Relaxed structures: GeO2

In GeO2, a fraction x of the O atoms was replaced by Se. Every composition used one cell of 9 atoms with 6 of these sites, and the atoms and the lattice relaxed.

GeO2 (P3121), relaxed in r2SCAN-L (VASP):
{"group": "P3_121", "cell": {"a": 4.956, "c": 5.698}, "sites": [["Ge", "3a", 0, 0.4494, "2/3"], ["O", "6c", 0.0845, 0.6927, 0.42]]}

Ge3Se4O2 (P1), relaxed in PBEsol (our DFT code):
9
Lattice="5.899 -0.0213 -0.1108 -2.9698 5.1635 -0.1866 -0.1242 -0.3156 6.6816" pbc="T T T"
Ge 1.424 2.939 -0.159
O 0.753 4.525 0.349
Se 1.096 1.436 1.682
Ge -0.16 4.953 1.828
Se -1.588 3.056 2.237
Se 4.12 -0.145 3.993
Ge -1.248 2.165 4.435
O 0.425 2.061 5.08
Se 3.429 3.48 5.906

Ge3Se4O2 (P1), relaxed in r2SCAN-L (VASP):
9
Lattice="5.9622 -0.0012 -0.1178 -2.9836 5.2445 -0.1939 -0.133 -0.3317 6.7643" pbc="T T T"
O 0.789 4.542 0.383
Se 1.167 1.437 1.646
Ge -0.14 5.004 1.843
Se -1.59 3.144 2.315
Se 4.123 -0.074 4.042
Ge -1.265 2.213 4.495
O 0.41 2.123 5.14
Se 3.442 3.532 5.937
Ge 1.331 2.639 6.579

Ge3Se4O2 (P1), relaxed in LDA (CP2K):
9
Lattice="5.8219 -0.0286 -0.088 -2.9383 5.0892 -0.1907 -0.0982 -0.3057 6.5875" pbc="T T T"
Ge 1.397 2.894 -0.153
O 0.728 4.457 0.34
Se 1.064 1.412 1.675
Ge -0.149 4.892 1.809
Se -1.57 3.01 2.2
Se 4.106 -0.169 3.95
Ge -1.213 2.128 4.377
O 0.438 2.032 5.013
Se 3.402 3.452 5.834

Ge3Se5O (P1), relaxed in LDA (CP2K):
9
Lattice="5.9323 0.0219 -0.3188 -2.949 5.1547 0.1442 -0.368 -0.0189 6.8922" pbc="T T T"
Se 0.643 5.022 0.117
Se 1.011 1.681 1.891
Ge -0.298 5.13 2.285
Se -1.732 3.263 2.66
Se 4.221 0.006 3.917
Ge -1.398 2.266 4.781
O 0.272 2.114 5.347
Se 3.314 3.496 6.165
Ge 1.112 2.789 6.743

GeSe2 (P3121), relaxed in r2SCAN-L (VASP):
{"group": "P3_121", "cell": {"a": 6.16, "c": 7.463}, "sites": [["Ge", "3a", 0, 0.4556, "2/3"], ["Se", "6c", 0.0334, 0.6758, 0.3945]]}

GeSe2 (P3121), relaxed in LDA (CP2K):
{"group": "P3_121", "cell": {"a": 5.991, "c": 7.267}, "sites": [["Ge", "3a", 0, 0.4532, "2/3"], ["Se", "6c", 0.0224, 0.6687, 0.3878]]}
